Tetragonal Ta5Rh4Co from first principles

Ta5Rh4Co was modelled from Ti5Rh4Co (P4/mmm) by replacing Ti by Ta.

VASP relaxed the cell in PBEsol, with PBE PAW potentials (Co, Rh_pv, Ta_pv), a 450 eV cutoff, Gaussian smearing of 0.1 eV. That geometry also served for the hybrid HSE06 (VASP). A copy was also relaxed with the machine-learned potential PET-OMat-S.

Computing times, on virtual CPUs of a shared Intel Xeon server
Method | k-points | One run
PBEsol (VASP) | 10×10×2 | not given
r2SCAN (Quantum ESPRESSO) | 10×10×2 | 17 min on 16 CPUs
rMS-RPBEl (VASP) | 10×10×2 | not given
HSE06 (VASP) | 10×10×2 | not given
PET-OMat-S | n/a | under 1 s on 1 CPU
One run is the wall time to compute the 10-atom cell from scratch, at fixed geometry with those k-points, plus any analysis of its bands, orbitals and charges, which differs between methods. HSE06 (VASP) takes its exact exchange from every second k-point along each axis.

The properties listed below are for a state with no moment on Co. HSE06 tends to make a metal's bands too wide and its moments too large, so a GGA is often nearer to measurement. The density of states is a broadened average over interpolated bands, and can be 20% or more from the value at the Fermi level itself.

{"space_group": "P4/mmm (No. 123)", "abc_angstrom": [2.83, 2.83, 18.768], "angles": [90, 90, 90], "sites": [["Ta", "1a", 0, 0, 0], ["Ta", "2g", 0, 0, 0.2036], ["Ta", "2g", 0, 0, 0.4078], ["Co", "1d", 0.5, 0.5, 0.5], ["Rh", "2h", 0.5, 0.5, 0.102], ["Rh", "2h", 0.5, 0.5, 0.3056]]}

Property | PBEsol | HSE06 | PET-OMat-S
Formation energy (eV/atom) | −0.409 | n/a | −0.401
Volume per atom (Å³) | 15.03 | n/a | 15.58
Bulk modulus (GPa) | n/a | n/a | 222
Density of states at E_F (states/eV per atom) | 0.81 | 0.54 | n/a

It has no band gap in PBEsol. It has none in HSE06 either.

At 0 K, PET-OMat-S finds no imaginary vibration in a supercell of 40 atoms.